Relaxed structures from a DFT study of Ru on In's site in InN (P63mc)

They can include metastable forms and reference structures, such as a clean host or a free molecule. Learned potentials proposed many of the starting structures, and made any amorphous part.

A periodic cell (In35N36Ru, charge -1), relaxed in r2SCAN:
72
Lattice="10.6423 0 0 5.3212 9.2165 0 0 0 11.4437" pbc="T T T"
In 8.863 5.115 0
In 12.427 5.111 0.001
In 10.65 8.192 0.001
In 14.215 8.185 0
N 10.643 2.054 1.937
N 3.555 2.055 2.158
N 7.093 2.056 2.157
N 5.324 5.119 2.162
N 8.864 5.127 2.159
N 12.425 5.126 2.16
N 7.096 8.188 2.158
N 10.646 8.196 2.167
N 14.194 8.189 2.16
In 1.774 1.025 2.805
In 8.87 1.027 2.81
In 10.643 4.099 2.811
In 5.324 1.025 2.857
In 3.55 4.1 2.861
In 7.096 4.099 2.861
In 5.323 7.163 2.859
In 8.873 7.171 2.858
In 12.417 7.17 2.858
N 1.769 1.031 4.977
N 5.327 1.032 5.027
N 8.885 1.032 4.982
N 3.55 4.098 5.031
N 7.103 4.098 5.032
N 10.648 4.088 4.983
N 5.326 7.171 5.027
N 8.873 7.171 5.027
N 12.425 7.17 5.029
In 3.546 2.048 5.706
In 7.112 2.048 5.708
In 10.651 2.053 5.699
In 5.328 5.123 5.713
In 8.884 5.119 5.708
In 12.415 5.119 5.709
In 7.1 8.203 5.705
In 10.651 8.197 5.711
In 14.199 8.205 5.707
N 3.543 2.041 7.888
N 7.114 2.042 7.892
N 10.653 2.047 7.858
N 5.324 5.119 7.881
N 8.885 5.115 7.891
N 12.408 5.115 7.894
N 7.099 8.2 7.886
N 10.649 8.195 7.879
N 14.195 8.206 7.89
In 1.766 1.025 8.572
In 5.326 1.021 8.562
In 8.894 1.032 8.572
In 3.55 4.095 8.568
In 7.098 4.098 8.567
In 10.645 4.073 8.575
In 5.325 7.164 8.568
In 8.876 7.17 8.565
In 12.418 7.17 8.565
N 5.33 1.028 10.742
N 3.548 4.095 10.737
N 7.1 4.098 10.735
N 5.327 7.163 10.736
N 8.881 7.171 10.735
N 12.425 7.17 10.742
N 1.632 1.099 10.799
N 9.036 1.114 10.806
N 10.642 3.913 10.805
Ru 10.656 2.043 11.394
In 3.551 2.061 11.442
In 7.107 2.067 11.442
In 5.326 5.117 11.439
In 7.092 8.177 11.441

A periodic cell (In35N36Ru, charge +1), relaxed in r2SCAN:
72
Lattice="10.6423 0 0 5.3212 9.2165 0 0 0 11.4437" pbc="T T T"
In 3.535 2.076 0.008
In 7.088 2.077 0.007
In 5.313 5.126 0.002
In 8.836 5.125 0.01
In 12.43 5.114 0.006
In 7.069 8.184 0.007
In 10.634 8.203 0.01
In 14.2 8.183 0.007
N 10.632 2.052 1.937
N 3.544 2.055 2.166
N 7.08 2.057 2.165
N 5.311 5.124 2.17
N 8.852 5.127 2.164
N 12.414 5.125 2.162
N 7.087 8.185 2.163
N 10.634 8.194 2.174
N 14.181 8.188 2.165
In 1.767 1.024 2.809
In 8.853 1.025 2.816
In 10.632 4.105 2.809
In 5.312 1.026 2.865
In 3.54 4.1 2.869
In 7.08 4.101 2.869
In 5.312 7.169 2.868
In 8.861 7.173 2.868
In 12.405 7.17 2.864
N 1.758 1.036 4.981
N 5.316 1.035 5.035
N 8.872 1.035 4.989
N 3.541 4.103 5.037
N 7.095 4.104 5.038
N 10.637 4.092 4.981
N 5.32 7.179 5.037
N 8.862 7.174 5.038
N 12.414 7.173 5.034
In 3.533 2.051 5.71
In 7.098 2.053 5.714
In 10.637 2.056 5.7
In 5.317 5.129 5.716
In 8.874 5.122 5.715
In 12.403 5.121 5.712
In 7.091 8.212 5.714
In 10.639 8.201 5.716
In 14.186 8.207 5.71
N 3.522 2.045 7.895
N 7.092 2.044 7.9
N 10.628 2.051 7.861
N 5.31 5.122 7.884
N 8.87 5.116 7.902
N 12.39 5.117 7.897
N 7.083 8.21 7.9
N 10.631 8.197 7.886
N 14.177 8.205 7.896
In 1.742 1.041 8.577
In 5.306 1.026 8.568
In 8.873 1.035 8.566
In 3.536 4.101 8.567
In 7.079 4.101 8.57
In 10.631 4.076 8.582
In 5.309 7.167 8.568
In 8.86 7.174 8.566
In 12.399 7.173 8.567
N 5.311 1.035 10.749
N 3.544 4.103 10.736
N 7.086 4.107 10.738
N 5.314 7.171 10.737
N 8.865 7.179 10.741
N 12.409 7.171 10.748
N 1.604 1.121 10.812
N 9.014 1.111 10.803
N 10.629 3.926 10.823
Ru 10.619 2.051 11.401

A periodic cell (In35N36Ru, charge +3, atomic moments summing to 1.7 μB), relaxed in r2SCAN:
72
Lattice="10.6423 0 0 5.3212 9.2165 0 0 0 11.4437" pbc="T T T"
In 3.591 2.098 0.009
In 7.07 2.098 0.006
In 8.818 5.136 0.008
In 12.483 5.131 0.007
In 7.083 8.138 0.008
In 14.22 8.144 0.006
In 10.652 8.197 0.013
N 10.645 2.046 1.872
N 3.552 2.053 2.149
N 7.096 2.056 2.148
N 8.866 5.121 2.148
N 12.424 5.116 2.147
N 7.097 8.188 2.148
N 14.198 8.187 2.148
N 5.323 5.12 2.159
N 10.648 8.192 2.17
In 1.828 0.993 2.838
In 8.815 0.992 2.841
In 10.643 4.156 2.84
In 5.325 1.018 2.866
In 3.557 4.1 2.872
In 7.09 4.102 2.873
In 5.325 7.16 2.869
In 8.88 7.172 2.867
In 12.414 7.169 2.865
N 1.771 1.032 4.984
N 5.329 1.032 5.028
N 8.886 1.032 4.986
N 3.552 4.097 5.033
N 7.108 4.098 5.034
N 10.65 4.087 4.987
N 5.332 7.177 5.03
N 8.874 7.17 5.03
N 12.43 7.169 5.028
In 10.65 2.05 5.69
In 3.553 2.051 5.709
In 7.106 2.052 5.71
In 5.33 5.125 5.704
In 8.879 5.122 5.712
In 12.423 5.122 5.709
In 7.103 8.198 5.71
In 10.653 8.197 5.706
In 14.2 8.196 5.709
N 3.537 2.037 7.901
N 7.108 2.037 7.903
N 10.642 2.043 7.861
N 5.322 5.115 7.871
N 8.883 5.11 7.906
N 12.405 5.111 7.901
N 7.097 8.203 7.904
N 10.645 8.189 7.875
N 14.191 8.201 7.901
In 1.759 1.032 8.523
In 8.886 1.029 8.527
In 3.557 4.098 8.548
In 7.087 4.098 8.549
In 10.646 4.072 8.523
In 5.322 7.154 8.55
In 5.323 1.01 8.552
In 8.881 7.172 8.553
In 12.409 7.171 8.552
N 5.329 1.024 10.737
N 3.558 4.099 10.719
N 7.102 4.101 10.72
N 5.33 7.169 10.721
N 8.885 7.176 10.733
N 12.422 7.172 10.736
N 9.082 1.148 10.836
N 1.563 1.165 10.837
N 10.658 3.842 10.831
Ru 10.644 2.05 11.43
In 5.33 5.123 11.441

A periodic cell (In35N36Ru, charge -3), relaxed in r2SCAN:
72
Lattice="10.6423 0 0 5.3212 9.2165 0 0 0 11.4437" pbc="T T T"
In 3.542 2.037 0.011
In 7.124 2.058 -0.001
In 5.314 5.125 0.001
In 7.101 8.204 0.014
In 10.648 8.191 0
In 14.216 8.215 0.003
N 10.658 2.034 1.888
N 3.56 2.039 2.171
N 7.112 2.04 2.162
N 5.32 5.118 2.167
N 8.875 5.115 2.151
N 12.426 5.12 2.152
N 7.099 8.183 2.177
N 10.655 8.191 2.171
N 14.195 8.187 2.165
In 1.75 1.032 2.845
In 8.917 1.032 2.832
In 7.1 4.091 2.844
In 10.651 4.051 2.8
In 8.875 7.163 2.848
In 5.334 1.023 2.859
In 3.545 4.085 2.857
In 5.324 7.169 2.868
In 12.424 7.163 2.853
N 1.792 1.018 5.03
N 5.332 1.024 5.029
N 8.873 1.022 5.014
N 3.552 4.093 5.029
N 7.088 4.093 5.011
N 10.645 4.088 4.981
N 5.322 7.156 5.041
N 8.876 7.163 5.017
N 12.425 7.16 5.024
In 3.556 2.046 5.718
In 7.11 2.05 5.71
In 10.656 2.046 5.689
In 5.324 5.113 5.721
In 8.874 5.109 5.689
In 12.412 5.11 5.706
In 7.103 8.19 5.71
In 10.651 8.189 5.705
In 14.196 8.197 5.715
N 3.552 2.047 7.902
N 7.097 2.058 7.887
N 10.65 2.073 7.858
N 5.315 5.123 7.893
N 8.848 5.126 7.854
N 12.42 5.123 7.883
N 7.101 8.198 7.889
N 10.649 8.198 7.871
N 14.196 8.207 7.898
In 1.758 1.032 8.565
In 5.329 1.021 8.573
In 8.886 1.048 8.562
In 3.543 4.097 8.582
In 7.092 4.105 8.582
In 10.623 4.119 8.567
In 5.327 7.17 8.582
In 8.878 7.164 8.576
In 12.415 7.17 8.573
N 5.338 1.029 10.748
N 5.328 7.174 10.748
N 8.88 7.186 10.736
N 12.435 7.184 10.743
N 1.632 1.098 10.781
N 9.031 1.122 10.779
N 10.628 3.946 10.768
N 3.537 4.086 10.752
N 7.089 4.101 10.75
Ru 10.67 2.054 11.331
In 8.878 5.128 11.422
In 12.4 5.119 11.429

A periodic cell (In35N36Ru, charge -2, atomic moments summing to 0.8 μB), relaxed in r2SCAN:
72
Lattice="10.6423 0 0 5.3212 9.2165 0 0 0 11.4437" pbc="T T T"
In 3.54 2.05 0.001
In 7.097 8.195 0.004
N 10.663 2.02 1.964
N 3.558 2.042 2.164
N 7.106 2.045 2.158
N 5.321 5.115 2.163
N 8.872 5.113 2.15
N 12.421 5.115 2.151
N 7.102 8.177 2.167
N 10.652 8.19 2.163
N 14.196 8.185 2.16
In 1.767 1.017 2.833
In 8.899 1.027 2.822
In 10.646 4.06 2.8
In 5.332 1.02 2.854
In 3.545 4.089 2.856
In 7.099 4.092 2.852
In 5.325 7.162 2.862
In 8.879 7.158 2.85
In 12.422 7.16 2.851
N 1.785 1.022 5.011
N 5.33 1.026 5.025
N 8.878 1.026 5.001
N 3.551 4.094 5.027
N 7.095 4.096 5.02
N 10.647 4.088 4.979
N 5.325 7.165 5.033
N 8.877 7.169 5.019
N 12.424 7.167 5.022
In 3.554 2.047 5.716
In 7.109 2.049 5.709
In 10.655 2.049 5.693
In 5.325 5.119 5.719
In 8.879 5.116 5.695
In 12.414 5.115 5.704
In 7.104 8.194 5.713
In 10.652 8.194 5.712
In 14.197 8.2 5.713
N 3.546 2.044 7.897
N 7.104 2.051 7.887
N 10.652 2.064 7.855
N 5.317 5.124 7.889
N 8.862 5.125 7.866
N 12.413 5.122 7.881
N 7.098 8.204 7.891
N 10.65 8.197 7.88
N 14.196 8.211 7.894
In 1.758 1.034 8.583
In 5.327 1.024 8.573
In 8.892 1.046 8.572
In 3.542 4.096 8.576
In 7.094 4.102 8.573
In 10.631 4.103 8.571
In 5.325 7.172 8.578
In 8.874 7.169 8.572
In 12.42 7.17 8.572
N 3.537 4.094 10.746
N 7.09 4.105 10.742
N 5.325 7.172 10.747
N 8.878 7.182 10.737
N 12.435 7.179 10.746
N 5.334 1.034 10.75
N 1.656 1.078 10.799
N 9.013 1.118 10.783
N 10.62 3.967 10.761
Ru 10.668 2.047 11.375
In 7.122 2.066 11.438
In 5.315 5.123 11.438
In 8.873 5.123 11.425
In 12.396 5.111 11.427
In 10.65 8.193 11.438
In 14.216 8.22 11.44

A periodic cell (In35N36Ru, charge +2, atomic moments summing to 0.9 μB), relaxed in r2SCAN:
72
Lattice="10.6423 0 0 5.3212 9.2165 0 0 0 11.4437" pbc="T T T"
In 3.557 2.091 0.024
In 7.071 2.098 0.014
In 5.323 5.131 0.007
In 8.835 5.135 0.008
In 12.452 5.121 0.023
In 7.081 8.171 0.008
In 10.645 8.206 0.019
In 14.211 8.158 0.013
N 10.634 2.053 1.907
N 3.541 2.058 2.175
N 7.082 2.062 2.165
N 5.312 5.125 2.173
N 8.855 5.131 2.155
N 12.415 5.122 2.173
N 7.091 8.19 2.155
N 10.641 8.2 2.179
N 14.187 8.19 2.163
In 1.783 1.01 2.826
In 8.824 1.009 2.838
In 10.626 4.126 2.828
In 5.311 1.027 2.878
In 3.545 4.103 2.885
In 7.083 4.109 2.877
In 5.319 7.169 2.874
In 8.87 7.177 2.871
In 12.406 7.172 2.876
N 1.758 1.038 4.989
N 5.319 1.039 5.044
N 8.875 1.037 4.993
N 3.542 4.103 5.049
N 7.097 4.105 5.042
N 10.638 4.092 4.99
N 5.321 7.182 5.039
N 8.866 7.177 5.037
N 12.419 7.175 5.041
In 3.536 2.054 5.717
In 7.098 2.058 5.721
In 10.639 2.057 5.704
In 5.319 5.13 5.717
In 8.872 5.128 5.718
In 12.406 5.124 5.718
In 7.093 8.209 5.715
In 10.643 8.203 5.718
In 14.19 8.204 5.719
N 3.52 2.041 7.907
N 7.095 2.043 7.913
N 10.623 2.044 7.869
N 5.308 5.119 7.885
N 8.869 5.117 7.906
N 12.389 5.113 7.908
N 7.086 8.207 7.904
N 10.635 8.197 7.887
N 14.179 8.204 7.909
In 1.74 1.035 8.558
In 5.306 1.022 8.568
In 8.87 1.03 8.56
In 3.538 4.101 8.567
In 7.078 4.105 8.567
In 10.627 4.073 8.558
In 5.314 7.162 8.564
In 8.867 7.176 8.562
In 12.397 7.171 8.568
N 3.551 4.106 10.738
N 7.096 4.113 10.736
N 5.328 7.176 10.734
N 8.878 7.183 10.739
N 5.316 1.036 10.751
N 1.586 1.166 10.82
N 10.661 3.88 10.816
N 12.414 7.171 10.751
N 9.033 1.128 10.854
Ru 10.619 2.046 11.419

A periodic cell (In69N70Ru, charge +1), relaxed in r2SCAN:
140
Lattice="10.6423 6.1444 -5.7219 3.5474 12.2887 5.7219 12.4161 -3.0722 5.7219" pbc="T T T"
N 10.641 8.192 -3.784
N 8.872 5.118 -3.566
N 12.414 5.116 -3.568
In 7.092 4.096 -2.877
In 10.643 4.087 -2.868
In 8.872 7.17 -2.912
In 12.411 7.17 -2.918
N 7.095 4.097 -0.709
N 10.645 4.09 -0.701
N 14.2 4.096 -0.703
N 17.77 4.098 -0.705
N 8.879 7.174 -0.742
N 12.402 7.174 -0.747
N 15.963 7.166 -0.711
N 10.641 10.224 -0.747
N 14.192 10.241 -0.707
N 12.414 13.312 -0.71
N 1.622 1.11 -0.65
In 7.081 2.047 -0.022
In 10.638 2.042 -0.012
In 14.186 2.046 -0.013
In 3.534 2.064 -0.01
In 5.323 5.121 -0.017
In 8.871 5.124 -0.027
In 12.419 5.126 -0.03
In 15.977 5.12 -0.017
In 19.524 5.138 -0.005
In 7.1 8.192 -0.028
In 10.642 8.191 -0.012
In 14.183 8.189 -0.031
In 17.732 8.194 -0.017
In 8.876 11.264 -0.03
In 12.41 11.26 -0.03
In 15.967 11.267 -0.018
In 14.188 14.331 -0.017
N 7.092 2.047 2.148
N 8.872 5.122 2.146
N 12.416 5.125 2.142
N 7.097 8.195 2.145
N 14.184 8.188 2.141
N 8.873 11.262 2.142
N 12.409 11.262 2.142
N 5.326 -1.027 2.156
N 10.649 2.04 2.168
N 14.177 2.039 2.168
N 17.735 2.047 2.153
N 3.547 2.051 2.151
N 1.776 5.118 2.151
N 5.322 5.121 2.152
N 15.962 5.116 2.154
N 19.511 5.125 2.156
N 10.641 8.191 2.153
N 17.732 8.189 2.153
N 21.28 8.193 2.154
N 15.962 11.265 2.154
N 19.512 11.263 2.151
N 10.638 14.337 2.156
N 14.184 14.334 2.153
N 17.736 14.339 2.151
In 5.322 1.021 2.842
In 8.863 1.024 2.84
In 12.413 1.002 2.842
In 15.963 1.024 2.84
In 3.552 4.099 2.849
In 7.097 4.097 2.838
In 10.646 4.097 2.835
In 14.183 4.095 2.836
In 17.735 4.094 2.844
In 5.322 7.17 2.838
In 8.867 7.167 2.845
In 12.415 7.168 2.846
In 15.956 7.168 2.842
In 23.057 7.164 2.805
In 7.097 10.243 2.834
In 10.642 10.239 2.846
In 14.184 10.237 2.831
In 17.737 10.239 2.839
In 21.285 10.246 2.848
In 8.864 13.308 2.836
In 12.412 13.307 2.843
In 15.962 13.315 2.839
In 19.507 13.311 2.845
In 17.742 16.383 2.847
In 19.503 7.174 2.853
N 8.868 1.023 5.01
N 15.962 1.023 5.008
N 7.097 4.094 5.009
N 10.655 4.071 5.01
N 14.173 4.067 5.01
N 17.738 4.095 5.012
N 5.321 7.171 5.009
N 8.865 7.166 5.015
N 12.414 7.163 5.018
N 15.956 7.16 5.017
N 19.508 7.173 5.021
N 3.547 10.239 5.009
N 10.637 10.24 5.018
N 14.184 10.236 5.005
N 17.739 10.236 5.011
N 21.29 10.25 5.019
N 7.079 10.264 5.009
N 8.836 13.312 5.01
N 12.406 13.309 5.018
N 15.961 13.316 5.011
N 19.512 13.313 5.021
N 23.077 13.34 5.018
N 10.794 -1.962 5.072
N 12.415 0.849 5.073
Ru 12.414 -1.025 5.664
In 10.632 2.031 5.714
In 14.197 2.028 5.713
In 8.872 5.112 5.702
In 12.414 5.116 5.709
In 15.956 5.108 5.699
In 7.089 8.2 5.702
In 10.639 8.189 5.708
In 14.187 8.193 5.707
In 17.729 8.191 5.709
In 5.301 11.264 5.713
In 8.865 11.264 5.709
In 12.416 11.26 5.708
In 15.961 11.263 5.678
In 19.507 11.262 5.709
In 23.066 11.276 5.706
In 21.287 14.338 5.707
In 24.855 14.338 5.718
N 15.962 11.264 7.849
N 12.416 5.125 7.879
N 15.96 5.118 7.869
N 10.639 8.19 7.879
N 14.191 8.204 7.889
N 17.733 8.202 7.889
N 12.427 11.259 7.889
N 19.497 11.258 7.89
In 14.187 4.098 8.565
In 12.415 7.173 8.567
In 15.962 7.162 8.561
In 10.646 10.237 8.566
In 17.716 10.249 8.563
In 14.207 10.25 8.561

A periodic cell (In69N70Ru, charge +3, atomic moments summing to 1.7 μB), relaxed in r2SCAN:
140
Lattice="10.6423 6.1444 -5.7219 3.5474 12.2887 5.7219 12.4161 -3.0722 5.7219" pbc="T T T"
N 10.643 8.193 -3.863
N 8.881 5.126 -3.581
N 12.413 5.124 -3.579
In 7.09 4.093 -2.882
In 10.645 4.083 -2.863
In 8.825 7.145 -2.889
In 12.46 7.144 -2.892
N 12.4 7.179 -0.75
N 7.099 4.099 -0.718
N 10.647 4.094 -0.703
N 14.201 4.099 -0.705
N 17.779 4.097 -0.711
N 8.887 7.178 -0.747
N 15.961 7.168 -0.716
N 10.645 10.221 -0.749
N 14.194 10.241 -0.709
N 12.415 13.309 -0.715
N 1.548 1.154 -0.626
In 10.635 2.045 -0.018
In 14.189 2.049 -0.02
In 3.571 2.089 -0.005
In 7.081 2.051 -0.028
In 5.336 5.129 -0.022
In 8.874 5.122 -0.023
In 12.42 5.125 -0.025
In 15.976 5.124 -0.02
In 19.49 5.163 -0.004
In 7.098 8.196 -0.023
In 10.644 8.194 0
In 14.187 8.195 -0.021
In 17.72 8.204 -0.018
In 8.874 11.267 -0.024
In 12.418 11.261 -0.02
In 15.97 11.268 -0.013
In 14.191 14.316 -0.018
N 3.54 2.053 2.139
N 7.086 2.052 2.141
N 17.743 2.051 2.147
N 1.774 5.11 2.138
N 5.317 5.118 2.142
N 8.87 5.123 2.143
N 12.416 5.129 2.142
N 15.965 5.118 2.15
N 19.519 5.128 2.143
N 7.098 8.192 2.144
N 14.184 8.188 2.145
N 17.735 8.187 2.15
N 21.283 8.187 2.143
N 8.876 11.261 2.143
N 12.41 11.264 2.145
N 19.513 11.26 2.149
N 17.735 14.341 2.149
N 5.324 -1.023 2.155
N 10.65 2.043 2.175
N 14.179 2.042 2.173
N 10.642 8.192 2.155
N 15.962 11.265 2.159
N 10.643 14.341 2.15
N 14.185 14.341 2.15
In 5.329 1.019 2.842
In 8.855 1.033 2.826
In 12.415 1.006 2.782
In 15.972 1.029 2.825
In 7.095 4.101 2.837
In 10.646 4.106 2.831
In 14.183 4.104 2.83
In 17.729 4.094 2.841
In 5.325 7.167 2.837
In 8.868 7.168 2.847
In 15.957 7.17 2.842
In 23.057 7.22 2.832
In 7.105 10.239 2.83
In 14.184 10.237 2.835
In 17.737 10.239 2.839
In 21.284 10.256 2.847
In 8.873 13.305 2.83
In 12.415 13.308 2.843
In 15.962 13.315 2.839
In 19.505 13.309 2.843
In 17.751 16.377 2.847
In 3.56 4.103 2.858
In 12.415 7.172 2.851
In 19.498 7.179 2.86
In 10.645 10.239 2.85
N 8.869 1.025 4.996
N 15.962 1.023 4.995
N 7.099 4.095 5.006
N 10.662 4.066 5.004
N 14.167 4.06 5.004
N 17.742 4.096 5.005
N 5.324 7.171 5.006
N 8.868 7.166 5.014
N 12.415 7.161 5.022
N 15.956 7.156 5.02
N 19.512 7.172 5.019
N 3.55 10.238 4.996
N 10.637 10.241 5.022
N 14.182 10.235 5.013
N 17.743 10.233 5.016
N 21.295 10.249 5.016
N 7.08 10.27 5.005
N 8.827 13.31 5.005
N 12.404 13.311 5.021
N 15.961 13.32 5.016
N 19.515 13.314 5.022
N 23.082 13.346 5.011
N 10.862 -1.922 5.093
N 12.416 0.765 5.09
Ru 12.415 -1.024 5.693
In 14.236 2.048 5.716
In 10.591 2.055 5.718
In 8.869 5.117 5.701
In 12.414 5.12 5.71
In 15.959 5.106 5.694
In 7.093 8.194 5.7
In 10.639 8.19 5.71
In 14.186 8.19 5.702
In 17.731 8.187 5.703
In 5.302 11.215 5.718
In 8.868 11.262 5.709
In 12.413 11.262 5.703
In 15.962 11.263 5.656
In 19.512 11.262 5.701
In 23.068 11.272 5.702
In 21.288 14.338 5.702
In 24.86 14.296 5.716
N 15.963 11.266 7.845
N 12.418 5.122 7.877
N 15.962 5.11 7.863
N 10.638 8.19 7.88
N 14.192 8.204 7.897
N 17.734 8.201 7.896
N 12.428 11.262 7.897
N 19.5 11.26 7.895
In 15.963 7.152 8.547
In 17.72 10.248 8.503
In 14.207 10.25 8.506
In 14.189 4.104 8.565
In 12.41 7.171 8.559
In 10.643 10.233 8.559

A periodic cell (In69N70Ru, charge +2, atomic moments summing to 0.9 μB), relaxed in r2SCAN:
140
Lattice="10.6423 6.1444 -5.7219 3.5474 12.2887 5.7219 12.4161 -3.0722 5.7219" pbc="T T T"
N 10.641 8.191 -3.826
N 8.876 5.121 -3.575
N 12.415 5.118 -3.58
In 7.089 4.093 -2.878
In 10.645 4.085 -2.868
In 8.845 7.155 -2.899
In 12.426 7.154 -2.91
N 12.401 7.176 -0.751
N 7.097 4.098 -0.712
N 10.647 4.093 -0.705
N 14.2 4.096 -0.704
N 17.774 4.097 -0.705
N 8.886 7.177 -0.746
N 15.964 7.165 -0.71
N 10.643 10.222 -0.75
N 14.194 10.242 -0.703
N 12.415 13.313 -0.71
N 1.589 1.151 -0.646
In 7.079 2.049 -0.025
In 10.636 2.044 -0.017
In 14.186 2.046 -0.014
In 3.548 2.077 0.003
In 5.329 5.124 -0.017
In 8.873 5.123 -0.026
In 12.42 5.126 -0.027
In 15.975 5.121 -0.017
In 19.503 5.157 -0.003
In 7.1 8.194 -0.026
In 10.645 8.194 -0.004
In 14.185 8.191 -0.027
In 17.727 8.2 -0.017
In 8.876 11.265 -0.026
In 12.413 11.261 -0.026
In 15.97 11.268 -0.014
In 14.192 14.323 -0.017
N 7.086 2.049 2.145
N 5.319 5.118 2.149
N 8.87 5.122 2.143
N 12.416 5.126 2.142
N 7.098 8.192 2.144
N 14.184 8.187 2.143
N 21.28 8.192 2.143
N 8.874 11.262 2.144
N 12.409 11.263 2.144
N 19.513 11.261 2.15
N 17.736 14.34 2.15
N 5.324 -1.025 2.157
N 10.647 2.043 2.168
N 14.175 2.038 2.172
N 17.736 2.047 2.153
N 3.54 2.052 2.155
N 1.773 5.111 2.154
N 15.963 5.115 2.154
N 19.514 5.126 2.151
N 10.641 8.191 2.156
N 17.733 8.187 2.152
N 15.962 11.264 2.157
N 10.639 14.339 2.155
N 14.184 14.337 2.152
In 5.322 1.021 2.846
In 8.857 1.031 2.832
In 12.408 1 2.812
In 15.964 1.024 2.837
In 7.096 4.099 2.838
In 10.646 4.101 2.831
In 14.183 4.097 2.835
In 17.731 4.093 2.844
In 5.324 7.168 2.838
In 8.868 7.167 2.847
In 12.416 7.169 2.85
In 15.956 7.168 2.843
In 23.05 7.183 2.813
In 7.101 10.24 2.83
In 10.643 10.239 2.85
In 14.183 10.236 2.832
In 17.737 10.238 2.839
In 21.284 10.249 2.847
In 8.866 13.307 2.836
In 12.412 13.307 2.844
In 15.962 13.314 2.839
In 19.505 13.308 2.845
In 17.745 16.38 2.846
In 3.555 4.101 2.859
In 19.501 7.177 2.856
N 8.872 1.029 5.002
N 15.962 1.023 5.007
N 7.1 4.095 5.008
N 10.662 4.065 5.005
N 14.17 4.059 5.009
N 17.741 4.094 5.01
N 5.324 7.171 5.008
N 8.867 7.166 5.016
N 12.415 7.161 5.022
N 15.955 7.156 5.02
N 19.512 7.172 5.018
N 3.554 10.238 5.001
N 10.637 10.24 5.023
N 14.181 10.234 5.009
N 17.74 10.233 5.014
N 21.292 10.249 5.018
N 7.079 10.27 5.006
N 8.828 13.313 5.01
N 12.404 13.309 5.021
N 15.96 13.316 5.014
N 19.513 13.312 5.023
N 23.079 13.343 5.017
N 10.817 -1.946 5.105
N 12.434 0.8 5.069
Ru 12.403 -1.032 5.675
In 10.619 2.04 5.713
In 14.214 2.034 5.724
In 8.873 5.113 5.702
In 12.416 5.117 5.711
In 15.957 5.104 5.697
In 7.092 8.198 5.701
In 10.638 8.189 5.711
In 14.186 8.191 5.707
In 17.73 8.188 5.705
In 5.302 11.245 5.712
In 8.866 11.265 5.71
In 12.414 11.261 5.708
In 15.96 11.261 5.666
In 19.508 11.261 5.708
In 23.066 11.274 5.706
In 21.285 14.337 5.708
In 24.861 14.311 5.715
N 15.957 11.26 7.845
N 12.417 5.122 7.879
N 15.959 5.11 7.867
N 10.638 8.189 7.882
N 14.19 8.202 7.897
N 17.733 8.198 7.89
N 12.426 11.259 7.899
N 19.494 11.257 7.895
In 14.204 10.247 8.533
In 17.712 10.244 8.535
In 14.187 4.097 8.568
In 12.41 7.169 8.565
In 15.963 7.153 8.552
In 10.642 10.234 8.565

A periodic cell (In35N36Ru, charge +3, net moment 2 μB), relaxed in HSE06:
72
Lattice="10.6423 0 0 5.3212 9.2165 0 0 0 11.4437" pbc="T T T"
In 3.586 2.098 0.012
In 7.076 2.094 0.011
In 8.822 5.131 0.011
In 12.479 5.127 0.011
In 7.082 8.143 0.011
In 14.22 8.149 0.01
In 10.651 8.196 0.014
N 10.646 2.046 1.845
N 8.865 5.119 2.149
N 12.425 5.116 2.149
N 7.095 8.187 2.149
N 14.199 8.186 2.149
N 3.552 2.052 2.15
N 7.096 2.055 2.151
N 5.324 5.119 2.159
N 10.647 8.191 2.171
In 1.829 0.992 2.83
In 8.815 0.99 2.833
In 10.644 4.156 2.832
In 5.324 1.016 2.87
In 3.558 4.099 2.878
In 7.09 4.101 2.879
In 5.325 7.159 2.877
In 8.879 7.172 2.87
In 12.413 7.17 2.869
N 1.774 1.03 4.976
N 5.33 1.031 5.03
N 8.882 1.03 4.978
N 3.552 4.098 5.035
N 7.107 4.099 5.037
N 10.649 4.092 4.978
N 5.331 7.176 5.034
N 8.875 7.17 5.031
N 12.428 7.17 5.03
In 3.554 2.052 5.708
In 7.104 2.053 5.712
In 10.649 2.051 5.666
In 5.329 5.124 5.712
In 8.877 5.124 5.712
In 12.424 5.122 5.71
In 7.103 8.196 5.709
In 10.652 8.197 5.714
In 14.2 8.195 5.71
N 10.643 2.044 7.839
N 3.537 2.037 7.901
N 7.109 2.038 7.905
N 5.324 5.117 7.881
N 8.885 5.111 7.907
N 12.405 5.111 7.902
N 7.099 8.205 7.903
N 10.645 8.19 7.884
N 14.192 8.203 7.902
In 1.755 1.035 8.507
In 8.89 1.032 8.511
In 10.646 4.068 8.508
In 5.323 1.014 8.557
In 3.555 4.097 8.551
In 7.092 4.097 8.554
In 5.324 7.16 8.553
In 8.879 7.171 8.558
In 12.411 7.17 8.557
N 5.328 1.028 10.745
N 3.556 4.099 10.726
N 7.104 4.098 10.728
N 5.33 7.172 10.729
N 8.88 7.173 10.741
N 12.424 7.169 10.744
N 1.548 1.174 10.831
N 9.098 1.157 10.831
N 10.659 3.822 10.826
Ru 10.645 2.049 11.423
In 5.33 5.123 11.44
